Relaxed structures: MnPt2Se6

In a sheet of MnPt2Se6, one Se atom in 18 (next to 1 Mn and 2 Pt) was replaced by P or As. All runs used one cell of 27 atoms, in which the atoms and the in-plane lattice relaxed.

A sheet of MnPt2Se6, spin-polarized, relaxed in r2SCAN+rVV10:
27
Lattice="8.2069 7.1594 0 -10.2882 3.5724 0 0 0 15.7905" pbc="T T F"
Se 0.644 1.981 6.521
Se -2.73 3.182 6.531
Se -0.05 5.558 6.521
Se -3.423 6.76 6.531
Se 6.171 6.765 6.531
Se -0.744 9.135 6.521
Se -6.176 4.37 6.559
Se 3.418 4.375 6.559
Se 2.724 7.952 6.559
Mn 0 0 7.895
Pt -3.409 1.195 7.897
Pt 2.715 2.382 7.894
Mn -0.694 3.577 7.895
Pt -4.102 4.772 7.897
Pt 2.021 5.96 7.894
Mn -1.388 7.155 7.895
Pt -4.796 8.349 7.897
Pt 1.327 9.537 7.894
Se -4.806 2.78 9.232
Se -5.5 6.357 9.232
Se 4.095 6.362 9.232
Se -1.338 1.596 9.27
Se -8.252 3.967 9.259
Se 1.342 3.972 9.259
Se -2.032 5.174 9.27
Se 0.648 7.549 9.259
Se -2.725 8.751 9.27

A sheet of MnPt2Se6, spin-polarized, relaxed in HSE06:
27
Lattice="8.2474 7.2025 0 -10.342 3.5972 0 0 0 15.7905" pbc="T T F"
Se 0.671 1.998 6.529
Se -2.772 3.198 6.55
Se -0.027 5.598 6.529
Se -3.471 6.798 6.55
Se 6.173 6.8 6.55
Se -0.725 9.198 6.529
Se -6.211 4.398 6.581
Se 3.433 4.401 6.581
Se 2.735 8.001 6.581
Mn 0 0 7.895
Pt -3.435 1.201 7.897
Pt 2.737 2.399 7.893
Mn -0.698 3.6 7.895
Pt -4.134 4.801 7.897
Pt 2.039 5.998 7.893
Mn -1.396 7.2 7.895
Pt -4.832 8.401 7.897
Pt 1.341 9.598 7.893
Se -4.829 2.799 9.21
Se -8.268 4 9.241
Se 1.376 4.002 9.241
Se -5.528 6.399 9.21
Se 4.116 6.401 9.21
Se 0.678 7.602 9.241
Se -1.369 1.602 9.262
Se -2.068 5.202 9.262
Se -2.766 8.802 9.262

A sheet of MnPt2Se6, spin-polarized, relaxed in HISS:
27
Lattice="8.2338 7.1852 0 -10.3229 3.5862 0 0 0 15.7905" pbc="T T F"
Se 0.688 1.996 6.53
Se -0.008 5.587 6.53
Se -0.705 9.177 6.53
Se -2.783 3.186 6.553
Se -6.2 4.386 6.585
Se 3.427 4.39 6.585
Se -3.48 6.776 6.553
Se 6.147 6.78 6.553
Se 2.731 7.981 6.585
Mn 0 0 7.895
Pt -3.436 1.196 7.897
Pt 2.74 2.394 7.894
Mn -0.696 3.59 7.895
Pt -4.132 4.787 7.897
Pt 2.043 5.985 7.894
Mn -1.393 7.181 7.895
Pt -4.829 8.377 7.897
Pt 1.347 9.575 7.894
Se -4.82 2.791 9.206
Se -8.236 3.991 9.237
Se 1.391 3.995 9.237
Se -5.516 6.381 9.206
Se 4.111 6.385 9.206
Se 0.694 7.586 9.237
Se -1.384 1.594 9.26
Se -2.081 5.185 9.26
Se -2.777 8.775 9.26

P substituting for Se (next to 1 Mn and 2 Pt) in a sheet of MnPt2Se6, 1 in 18, spin-polarized, relaxed in r2SCAN:
27
Lattice="8.2933 7.2037 0 -10.385 3.5811 0 0 0 15.7905" pbc="T T F"
Se 0.645 1.99 6.499
Se -2.768 3.205 6.522
Se -0.03 5.588 6.499
Se 6.227 6.791 6.522
Se -0.727 9.186 6.499
Se -6.251 4.38 6.552
Se 3.436 4.399 6.552
Se 2.756 7.995 6.567
P -3.427 6.796 6.933
Pt -3.446 1.197 7.881
Pt 2.719 2.392 7.87
Mn -0.703 3.596 7.861
Pt -4.156 4.811 7.873
Pt 2.047 5.995 7.891
Mn -1.261 7.216 7.916
Mn 8.289 7.201 7.861
Pt -4.845 8.364 7.873
Pt 1.351 9.584 7.891
Se -1.357 1.602 9.232
Se -4.866 2.749 9.237
Se -8.344 3.975 9.231
Se 1.343 3.993 9.231
Se -2.056 5.224 9.21
Se -5.587 6.377 9.21
Se 4.11 6.43 9.237
Se -2.743 8.766 9.21
Se 0.745 7.605 9.314

P substituting for Se (next to 1 Mn and 2 Pt) in a sheet of MnPt2Se6, 1 in 18, spin-polarized, relaxed in PBEsol:
27
Lattice="8.2116 7.1485 0 -10.2885 3.5605 0 0 0 15.7905" pbc="T T F"
Se 0.631 1.974 6.495
Se -0.03 5.529 6.47
Se -0.731 9.14 6.47
Se -2.731 3.185 6.555
Se -6.187 4.35 6.59
Se 3.407 4.371 6.59
Se 6.177 6.743 6.555
Se 2.72 7.935 6.58
P -3.351 6.758 7.036
Mn 0.006 0.006 7.839
Mn -0.685 3.566 7.839
Mn -1.267 7.162 7.787
Pt -3.412 1.19 7.893
Pt 2.685 2.373 7.886
Pt -4.106 4.764 7.918
Pt 1.998 5.951 7.892
Pt -4.797 8.325 7.918
Pt 1.309 9.506 7.892
Se -1.309 1.598 9.202
Se -8.302 3.941 9.221
Se 1.292 3.96 9.221
Se -1.967 5.201 9.158
Se -5.54 6.333 9.232
Se -2.65 8.72 9.158
Se -4.844 2.703 9.251
Se 4.037 6.4 9.251
Se 0.646 7.533 9.271

P substituting for Se (next to 1 Mn and 2 Pt) in a sheet of MnPt2Se6, 1 in 18, spin-polarized, relaxed in r2SCAN+rVV10:
27
Lattice="8.2438 7.1666 0 -10.3252 3.5652 0 0 0 15.7905" pbc="T T F"
Se 0.637 1.979 6.492
Se -2.75 3.188 6.514
Se -6.217 4.358 6.545
Se 3.413 4.377 6.545
Se -0.035 5.559 6.492
Se 6.191 6.759 6.514
Se -0.729 9.14 6.492
Se 2.737 7.955 6.561
P -3.401 6.764 6.924
Pt -3.426 1.192 7.881
Pt 2.701 2.38 7.871
Mn -0.699 3.577 7.861
Pt -4.131 4.786 7.87
Pt 2.031 5.965 7.892
Mn -1.25 7.181 7.915
Mn 8.239 7.164 7.861
Pt -4.817 8.326 7.87
Pt 1.338 9.536 7.892
Se -1.346 1.595 9.24
Se -4.839 2.737 9.244
Se -8.299 3.957 9.239
Se 1.332 3.972 9.239
Se -2.041 5.198 9.215
Se -5.553 6.347 9.214
Se 4.085 6.397 9.244
Se -2.725 8.726 9.215
Se 0.739 7.567 9.328

P substituting for Se (next to 1 Mn and 2 Pt) in a sheet of MnPt2Se6, 1 in 18, spin-polarized, relaxed in HSE06:
27
Lattice="8.3243 7.2093 0 -10.4158 3.5747 0 0 0 15.7905" pbc="T T F"
Se 0.667 1.994 6.504
Se -2.81 3.207 6.533
Se 0.021 5.59 6.49
Se 6.22 6.779 6.533
Se -0.68 9.202 6.49
Se -6.271 4.38 6.57
Se 3.449 4.397 6.57
Se 2.774 7.998 6.584
P -3.456 6.789 6.979
Pt -3.464 1.193 7.877
Pt 2.727 2.394 7.871
Mn -0.709 3.603 7.854
Pt -4.192 4.805 7.887
Pt 2.071 6 7.891
Mn -1.226 7.222 7.908
Pt -4.88 8.355 7.887
Pt 1.375 9.588 7.891
Mn -2.099 10.772 7.854
Se -1.385 1.596 9.221
Se -4.879 2.74 9.222
Se -8.349 3.969 9.216
Se 1.367 4.002 9.216
Se -2.091 5.239 9.192
Se -5.621 6.37 9.202
Se 4.126 6.438 9.222
Se -2.77 8.737 9.192
Se 0.804 7.616 9.315

P substituting for Se (next to 1 Mn and 2 Pt) in a sheet of MnPt2Se6, 1 in 18, spin-polarized, relaxed in HISS:
27
Lattice="8.3326 7.199 0 -10.4197 3.5621 0 0 0 15.7905" pbc="T T F"
Se 0.682 1.993 6.514
Se -2.834 3.198 6.538
Se 0.056 5.577 6.486
Se 6.204 6.761 6.538
Se -0.646 9.196 6.486
Se -6.274 4.372 6.574
Se 3.452 4.386 6.574
Se 2.78 7.983 6.592
P -3.476 6.77 7
Pt -3.475 1.187 7.879
Pt -6.94 2.372 7.894
Pt 2.734 2.391 7.872
Mn -0.711 3.6 7.854
Pt -4.207 4.791 7.891
Pt 2.087 5.992 7.894
Mn -1.205 7.21 7.896
Pt -4.894 8.332 7.891
Mn -2.097 10.743 7.854
Se -1.405 1.589 9.217
Se -4.877 2.736 9.217
Se -8.337 3.957 9.21
Se 1.383 4 9.21
Se -2.114 5.238 9.179
Se -5.63 6.352 9.203
Se 4.136 6.426 9.217
Se -2.785 8.7 9.179
Se 0.84 7.607 9.318

As substituting for Se (next to 1 Mn and 2 Pt) in a sheet of MnPt2Se6, 1 in 18, spin-polarized, relaxed in r2SCAN:
27
Lattice="8.113 7.1891 0 -10.2123 3.635 0 0 0 15.7905" pbc="T T F"
Se 0.628 1.994 6.52
Se -2.718 3.204 6.518
Se -0.127 5.598 6.512
As -3.478 6.813 6.472
Se 6.09 6.809 6.518
Se -0.824 9.193 6.512
Se -6.135 4.421 6.554
Se 3.375 4.403 6.554
Se 2.648 8.001 6.561
Mn -0.004 0.006 7.895
Pt -3.39 1.214 7.898
Pt 2.7 2.396 7.89
Mn -0.702 3.601 7.895
Pt -4.044 4.837 7.871
Pt 1.967 6.001 7.896
Mn -1.422 7.212 7.927
Pt -4.741 8.434 7.871
Pt 1.269 9.602 7.896
Se -5.41 6.438 9.196
Se -1.325 1.615 9.281
Se -4.785 2.769 9.265
Se -8.177 4.036 9.259
Se 1.337 3.997 9.259
Se -2.009 5.214 9.286
Se 4.01 6.441 9.265
Se 0.686 7.621 9.314
Se -2.713 8.845 9.286

As substituting for Se (next to 1 Mn and 2 Pt) in a sheet of MnPt2Se6, 1 in 18, spin-polarized, relaxed in PBEsol:
27
Lattice="7.992 7.1164 0 -10.0729 3.6128 0 0 0 15.7905" pbc="T T F"
As -3.425 6.758 6.418
Se 0.619 1.976 6.548
Se -2.642 3.187 6.519
Se 6.039 6.749 6.519
Se 2.585 7.923 6.537
Se -6.015 4.406 6.565
Se 3.367 4.358 6.565
Se -0.214 5.579 6.557
Se -0.888 9.051 6.557
Pt -3.337 1.208 7.865
Mn -10.058 3.614 7.898
Mn -0.679 3.58 7.898
Pt -3.938 4.812 7.891
Pt 1.917 5.937 7.87
Pt -7.391 5.988 7.902
Pt -4.628 8.371 7.891
Pt 1.223 9.516 7.87
Mn -1.583 7.115 7.973
Se -1.291 1.605 9.25
Se -4.717 2.755 9.229
Se -5.308 6.392 9.212
Se 3.953 6.374 9.229
Se 0.566 7.532 9.21
Se -8.072 4.009 9.253
Se 1.31 3.957 9.253
Se -1.939 5.141 9.347
Se -2.651 8.813 9.347

As substituting for Se (next to 1 Mn and 2 Pt) in a sheet of MnPt2Se6, 1 in 18, spin-polarized, relaxed in r2SCAN+rVV10:
27
Lattice="8.063 7.1493 0 -10.151 3.6168 0 0 0 15.7905" pbc="T T F"
Se 0.621 1.982 6.512
Se -2.699 3.188 6.509
Se -6.099 4.399 6.547
Se 3.355 4.378 6.547
Se -0.132 5.57 6.505
As -3.456 6.777 6.459
Se 6.055 6.772 6.509
Se -0.825 9.14 6.505
Se 2.63 7.958 6.552
Mn -0.001 0.006 7.895
Pt -3.367 1.209 7.897
Pt 2.682 2.382 7.892
Mn -0.695 3.583 7.895
Pt -4.017 4.812 7.871
Pt 1.952 5.967 7.896
Mn -1.422 7.172 7.927
Pt -4.711 8.39 7.871
Pt 1.258 9.55 7.896
Se -5.378 6.404 9.205
Se -1.313 1.607 9.287
Se -4.756 2.756 9.272
Se -8.129 4.015 9.27
Se 1.328 3.975 9.27
Se -1.993 5.184 9.296
Se 3.986 6.404 9.272
Se 0.676 7.578 9.318
Se -2.694 8.802 9.296
